Ag2In3Sn (C2/m)

The starting structure is that of In (I4/mmm), with 1/6 of the In replaced by Sn and 1/3 of the In replaced by Ag in one ordered arrangement.

Method
We optimised the atoms and lattice with plane-wave r2SCAN in VASP, keeping the symmetry. For comparison we relaxed it with PBEsol (VASP).

Computing times, on virtual CPUs of a shared Intel Xeon server
Method | k-points | One run
r2SCAN (VASP) | 9×9×6 | not given
r2SCAN (GPAW) | 9×9×6 | 4.9 min on 8 CPUs
PBEsol (VASP) | 9×9×6 | not given
rSCAN (VASP) | 9×9×6 | not given
One run is the wall time to compute the 6-atom cell from scratch, at fixed geometry with those k-points, plus any analysis of its bands, orbitals and charges, which differs between methods.

A machine-learned potential finds that this structure, once disturbed, distorts and gains at least 24 meV per atom. The density of states is a broadened average over interpolated bands, and can be 20% or more from the value at the Fermi level itself.

Structure
The crystal is monoclinic (C2/m). Its primitive cell in POSCAR format:
Ag2In3Sn
1.0
5.126 -2.2383 0.1942
5.126 2.2383 0.1942
-1.8131 0 5.8969
Ag In Sn
2 3 1
Direct
0.3175 0.3175 0.6492
0.6825 0.6825 0.3508
0 0 0.5
0.3304 0.3304 0.1737
0.6696 0.6696 0.8263
0 0 0

Properties
Method | Formation energy (eV/atom) | Volume per atom (Å³) | Density of states at E_F (states/eV per atom)
r2SCAN | 0.082 | 22.82 | 0.39
PBEsol | 0.043 | 22.02 | 0.41

It has no band gap in r2SCAN. The machine-learned potential PET-OMAD-S has no result, as it relaxes the parent to another structure.

Stability
In r2SCAN it is unstable against its elements.